Relaxed structures: Ni

In pure Ni, the spins of the Ni atoms were started parallel, alternating in sign from one plane of Ni to the next, or absent. The atoms, the lattice and the sizes of the moments relaxed in each state.

Ni (Fm-3m), spins ferromagnetic, relaxed in PBE (VASP):
{"group": "Fm-3m", "cell": {"a": 3.518}, "sites": [["Ni", "4a", 0, 0, 0]]}

Ni (started in Fm-3m), spins alternating (001) planes, relaxed in PBE (VASP):
{"group": "I4/mmm", "cell": {"a": 2.487, "c": 3.499}, "sites": [["Ni", "2a", 0, 0, 0]]}

Ni (started in Fm-3m), spins alternating (111) planes, relaxed in PBE (VASP):
{"group": "R-3m", "cell": {"a": 2.481, "c": 6.097}, "sites": [["Ni", "3a", 0, 0, 0]]}

Ni (Fm-3m), no spin, relaxed in PBE (VASP):
{"group": "Fm-3m", "cell": {"a": 3.51}, "sites": [["Ni", "4a", 0, 0, 0]]}
